Computed properties of Cu2Ga2O5 (R3m)

Cu2Ga2O5 was derived from Zn2Ga2O5 (R3m) by replacing Zn by Cu.

The geometry is from r2SCAN (our DFT code, 500 eV cutoff) under symmetry constraints. Single-point runs followed with the hybrid HSE06 (our DFT code). Values from PBEsol (VASP) follow a separate relaxation.

Computing times, on virtual CPUs of a shared AMD EPYC server
Method | k-points | One run
r2SCAN (our DFT code) | 11×11×11 | 1.9 min on 2 CPUs
r2SCAN (VASP) | 11×11×11 | not given
PBEsol (VASP) | 11×11×11 | not given
r2SCAN+D3(BJ) (our DFT code) | 11×11×11 | 2.1 min on 1 CPU
HSE06 (our DFT code) | 10×10×10 | 1.7 min on 16 CPUs
One run is the wall time to compute the 9-atom cell from scratch, at fixed geometry with those k-points, plus any analysis of its bands, orbitals and charges, which differs between methods.

r2SCAN tends to overstate a metal's moments. HSE06 tends to make a metal's bands too wide and its moments too large, so a GGA is often nearer to measurement. The density of states is a broadened average over interpolated bands, and can be 20% or more from the value at the Fermi level itself. The spins were started parallel, and another order may lie lower. A review of the runs doubts the spin moment per atom and density of states from PBEsol (SIESTA), as the run may have ended in a false, metastable or unconverged electronic or spin state.

data_Cu2Ga2O5
_symmetry_space_group_name_H-M 'R3m'
_symmetry_Int_Tables_number 160
_cell_length_a 3.119
_cell_length_b 3.119
_cell_length_c 34.45
_cell_angle_alpha 90
_cell_angle_beta 90
_cell_angle_gamma 120
loop_
_atom_site_label
_atom_site_fract_x
_atom_site_fract_y
_atom_site_fract_z
O1 0 0 0.9201
O2 0 0 0.7816
O3 0 0 0.6456
O4 0 0 0.5279
O5 0 0 0.0587
Cu1 0 0 0.0014
Cu2 0 0 0.8388
Ga1 0 0 0.5868
Ga2 0 0 0.4201

Property | Method and value
Formation energy (eV/atom) | r2SCAN gives −1.317, PBEsol gives −1.212
Spin moment per atom (μB) | r2SCAN gives 0.22, HSE06 gives 0.22, PBEsol gives 0.17
Volume per atom (Å³) | r2SCAN gives 10.75, PBEsol gives 10.77
Density of states at E_F (states/eV per atom) | r2SCAN gives 0.28, HSE06 gives 0.15, PBEsol gives 0.67

It has no band gap in r2SCAN, and the states at the Fermi level are mainly Cu d and O p. It has none in HSE06 either. Local-orbital PBEsol in the program SIESTA disagrees on the spin moment per atom, giving 0.00 μB.

At 0 K, the machine-learned potential SevenNet-l3i5 finds it unstable, with imaginary vibration in a supercell of 36 atoms (down to 47i cm⁻¹).